Tetragonal Pb2CoN2 from first principles

Pb2CoN2 was modelled from Pb2MnN2 (I4mm; itself made from Sr2NiN2 by substitution) by replacing Mn by Ni, then replacing Ni by Co.

We optimised the atoms and lattice with plane-wave PBEsol in VASP, keeping the symmetry. For comparison we relaxed it with the machine-learned potential MACE-MPA-0.

Computing times, on virtual CPUs of a shared server
Method | k-points | One run
PBEsol (VASP) | 11×11×11 | 3.5 min on 2 CPUs
TPSS (VASP) | 11×11×11 | 16 min on 4 CPUs
MACE-MPA-0 | n/a | under 1 s on 1 CPU
One run is the wall time to compute the 5-atom cell from scratch, at fixed geometry with those k-points, plus any analysis of its bands, orbitals and charges, which differs between methods.

A machine-learned potential finds that this structure, once disturbed, distorts and gains at least 47 meV per atom. The density of states is a broadened average over interpolated bands, and can be 20% or more from the value at the Fermi level itself. Bulk Pb2CoN2 was computed with parallel spins. At its relaxed geometry under PBEsol, the lower of two antiparallel starts ends about 50 meV per magnetic atom lower, so the moment, gap and stability given are not the ground state's.

The crystal is tetragonal (I4/mmm). Its primitive cell in JSON:
{"lattice_angstrom": [[0.0, -3.7994, 0.0], [-3.7994, 0.0, 0.0], [1.8997, -1.8997, -5.7677]], "species": ["N", "N", "Co", "Pb", "Pb"], "fractional": [[0.8526, 0.1474, 0.2948], [0.1585, 0.8415, 0.683], [0.0055, 0.9945, 0.9889], [0.3638, 0.6362, 0.2724], [0.6473, 0.3527, 0.7055]]}

Property | Method and value
Formation energy (eV/atom) | PBEsol gives 0.613, MACE-MPA-0 gives 0.594
Spin moment per atom (μB) | PBEsol gives 0.44
Volume per atom (Å³) | PBEsol gives 16.65, MACE-MPA-0 gives 16.70
Density of states at E_F (states/eV per atom) | PBEsol gives 0.71

It has no band gap in PBEsol, and the states at the Fermi level are mainly Co d and N p. Local-orbital PBE in the program CP2K has no result, as it didn't converge within the allowed steps.

At 0 K, MACE-MPA-0 finds it unstable, with imaginary vibration at the zone centre (down to 99i cm⁻¹). In PBEsol it is unstable against its elements.